Monoclinic Y2Al3B3N8 from first principles

Y2Al3B3N8 was derived from Ga2Al3B3N8 (Pm; itself made from AlN by substitution) by replacing Ga by In, then replacing In by Y.

How was it computed?
The geometry is from r2SCAN (VASP, 520 eV cutoff) under symmetry constraints. Single-point runs followed with the hybrid r2SCANh (VASP).

Computing times, on virtual CPUs of a shared Intel Xeon server
Method | k-points | One run
r2SCAN (VASP) | 5×8×3 | 4.5 min on 2 CPUs
LAK (VASP) | 5×8×3 | 9.3 min on 1 CPU
r2SCANh (VASP) | 3×5×2 | 14 min on 8 CPUs
One run is the wall time to compute the 16-atom cell from scratch, at fixed geometry with those k-points, plus any analysis of its bands, orbitals and charges, which differs between methods.

A machine-learned potential finds that this structure, once disturbed, distorts and gains at least 290 meV per atom. The r2SCANh k-mesh misses a band edge, which was reached by a step of 0.26 eV along the r2SCAN bands.

What does the calculation predict?
Property | Method and value
Band gap (eV) | r2SCAN gives 1.77, r2SCANh gives 2.48
Formation energy (eV/atom) | r2SCAN gives −1.085
Volume per atom (Å³) | r2SCAN gives 10.25

In r2SCAN the gap is nearly direct; the valence edge is mainly N p.

What is known of its stability?
At 0 K, the machine-learned potential PET-OMat-S+D3(BJ) finds it unstable, with imaginary vibration at the zone centre (down to 388i cm⁻¹).

Where are the atoms?
The crystal is monoclinic, Pm (No. 6), with a = 5.573 Å, b = 3.070 Å, c = 9.588 Å, β = 90.5°. Its sites are B 1a (0.882, 0, 0.513), 1a (0.142, 0, 0.254), 1a (0.162, 0, 0.746); N 1b (0.678, 1/2, 0.483), 1a (0.906, 0, 0.184), 1b (0.650, 1/2, 0.968), 1a (0.926, 0, 0.664), 1a (0.128, 0, 0.426), 1b (0.280, 1/2, 0.200), 1a (0.150, 0, 0.912), 1b (0.290, 1/2, 0.694); Al 1a (0.843, 0, 0.999), 1b (0.302, 1/2, 0.498), 1b (0.308, 1/2, 0.996); Y 1b (0.671, 1/2, 0.253), 1b (0.680, 1/2, 0.728).